Relaxed structures: CuTaS3

In CuTaS3, one Ta atom in 8 was replaced by Nb or W. All runs used one cell of 40 atoms, in which the atoms and the lattice relaxed.

CuTaS3 (Pnma), relaxed in r2SCAN (VASP):
{"group": "Pnma", "cell": {"a": 9.552, "b": 3.514, "c": 11.886}, "sites": [["Cu", "4c", 0.2295, 0.75, 0.7142], ["S", "4c", 0.0802, 0.25, 0.0986], ["S", "4c", 0.0842, 0.25, 0.6771], ["S", "4c", 0.2233, 0.25, 0.4014], ["Ta", "4c", 0.1066, 0.25, 0.8682]]}

Nb substituting for Ta in CuTaS3 (Pnma), 1 in 8, relaxed in r2SCAN (VASP):
40
Lattice="0 -7.026 0 9.5478 0 0.0004 0.0005 3.513 11.8878" pbc="T T T"
S 2.646 -6.164 1.179
S 8.777 -6.152 1.171
S 2.646 -2.618 1.179
S 8.777 -2.63 1.171
Nb 1.039 -4.391 1.578
Ta 0.997 -0.878 1.573
S 5.577 -4.391 2.104
S 5.573 -0.878 2.106
Cu 6.965 -6.15 2.544
Cu 6.965 -2.633 2.544
Cu 2.192 -2.641 3.398
Cu 2.192 0.885 3.398
S 0.813 -4.391 3.848
S 0.803 -0.878 3.847
Ta 5.793 -4.391 4.375
Ta 5.792 -0.878 4.377
S 4.009 -2.636 4.772
S 7.418 -2.634 4.769
S 4.009 0.879 4.772
S 7.418 0.878 4.769
S 2.131 -4.391 7.115
S 5.54 -4.391 7.114
S 2.132 -0.878 7.113
S 5.54 -0.878 7.114
Ta 3.757 -2.635 7.512
Ta 3.757 0.878 7.512
S 8.743 -2.635 8.046
S 8.743 0.879 8.046
Cu 7.356 -4.391 8.49
Cu 7.356 -0.878 8.489
Cu 2.58 -0.878 9.338
Cu 2.581 2.635 9.341
S 3.969 -2.634 9.783
S 3.969 0.878 9.783
Ta 8.533 -2.633 10.319
Ta 8.533 0.877 10.319
S 0.765 -0.878 10.708
S 6.905 -0.878 10.715
S 0.767 2.635 10.715
S 6.906 2.635 10.715

Nb substituting for Ta in CuTaS3 (Pnma), 1 in 8, relaxed in PBEsol (VASP):
40
Lattice="0 -6.9386 0 9.3713 0 -0.0006 -0.0008 3.4693 11.6981" pbc="T T T"
S 8.593 -6.074 1.132
S 8.593 -2.599 1.132
S 2.654 -6.083 1.164
S 2.654 -2.59 1.164
Nb 1.026 -4.337 1.54
Ta 0.995 -0.867 1.535
S 5.416 -4.337 2.037
S 5.411 -0.867 2.038
Cu 6.799 -6.073 2.49
Cu 6.799 -2.6 2.49
Cu 2.114 -2.606 3.355
Cu 2.114 0.871 3.355
S 0.738 -4.337 3.814
S 0.732 -0.867 3.818
Ta 5.696 -4.337 4.315
Ta 5.695 -0.867 4.317
S 3.911 -2.603 4.715
S 7.339 -2.601 4.688
S 3.911 0.868 4.715
S 7.339 0.867 4.688
S 2.034 -4.337 7.005
S 5.461 -4.337 6.981
S 2.034 -0.867 7.003
S 5.46 -0.867 6.98
Ta 3.676 -2.602 7.381
Ta 3.676 0.867 7.381
S 8.638 -2.602 7.885
S 8.638 0.868 7.885
Cu 7.256 -4.337 8.343
Cu 7.255 -0.867 8.342
Cu 2.568 -0.867 9.201
Cu 2.569 2.602 9.203
S 3.951 -2.601 9.659
S 3.951 0.867 9.659
Ta 8.363 -2.6 10.166
Ta 8.363 0.866 10.166
S 6.719 -0.867 10.539
S 6.72 2.602 10.54
S 0.774 -0.867 10.559
S 0.775 2.602 10.565

W substituting for Ta in CuTaS3 (Pnma), 1 in 8, relaxed in r2SCAN (VASP):
40
Lattice="0 -6.9676 0 9.5847 0 -0.0157 -0.0194 3.4838 11.8492" pbc="T T T"
S 2.657 -6.057 1.165
S 8.829 -6.066 1.169
S 2.657 -2.652 1.165
S 8.829 -2.643 1.169
Ta 0.989 -0.871 1.53
W 1.021 -4.355 1.557
S 5.592 -4.355 2.078
S 5.596 -0.871 2.074
Cu 6.999 -6.095 2.521
Cu 6.999 -2.615 2.521
Cu 2.205 -2.647 3.362
Cu 2.205 0.905 3.362
S 0.767 -4.355 3.782
S 0.821 -0.871 3.813
Ta 5.801 -0.871 4.349
Ta 5.799 -4.355 4.351
S 4.009 -2.617 4.742
S 7.444 -2.612 4.747
S 4.009 0.875 4.742
S 7.444 0.87 4.747
S 2.119 -4.355 7.087
S 5.547 -4.355 7.088
S 2.115 -0.871 7.102
S 5.545 -0.871 7.083
Ta 3.762 -2.611 7.487
Ta 3.762 0.869 7.487
S 8.765 -2.612 8.008
S 8.765 0.87 8.008
Cu 7.363 -4.355 8.454
Cu 7.363 -0.871 8.45
Cu 2.569 -0.871 9.329
Cu 2.572 2.613 9.311
S 3.974 -2.614 9.761
S 3.974 0.872 9.761
Ta 8.549 -2.612 10.278
Ta 8.549 0.87 10.278
S 0.756 -0.871 10.716
S 6.911 -0.871 10.674
S 0.755 2.613 10.677
S 6.918 2.613 10.684

W substituting for Ta in CuTaS3 (Pnma), 1 in 8, relaxed in PBEsol (VASP):
40
Lattice="0 -6.8762 0 9.4176 0 -0.0171 -0.0211 3.4381 11.6644" pbc="T T T"
S 2.675 -5.981 1.141
S 8.658 -5.985 1.134
S 2.675 -2.614 1.141
S 8.658 -2.611 1.134
W 1.029 -4.298 1.505
Ta 0.989 -0.86 1.489
S 5.443 -4.298 2.023
S 5.449 -0.86 2.019
Cu 6.852 -6.014 2.478
Cu 6.852 -2.581 2.478
Cu 2.139 -2.61 3.313
Cu 2.139 0.891 3.313
S 0.699 -4.298 3.734
S 0.758 -0.86 3.779
Ta 5.714 -4.298 4.304
Ta 5.714 -0.86 4.302
S 3.918 -2.582 4.686
S 7.379 -2.577 4.676
S 3.918 0.863 4.686
S 7.379 0.858 4.676
S 2.016 -4.298 6.973
S 5.467 -4.298 6.961
S 2.011 -0.86 6.99
S 5.466 -0.86 6.956
Ta 3.68 -2.576 7.352
Ta 3.68 0.857 7.352
S 8.659 -2.578 7.857
S 8.659 0.859 7.857
Cu 7.258 -4.298 8.317
Cu 7.26 -0.86 8.313
Cu 2.548 -0.86 9.186
Cu 2.553 2.579 9.168
S 3.95 -2.58 9.634
S 3.95 0.86 9.634
Ta 8.38 -2.58 10.134
Ta 8.38 0.861 10.134
S 6.724 -0.86 10.51
S 0.759 2.579 10.52
S 6.731 2.579 10.521
S 0.76 -0.86 10.567
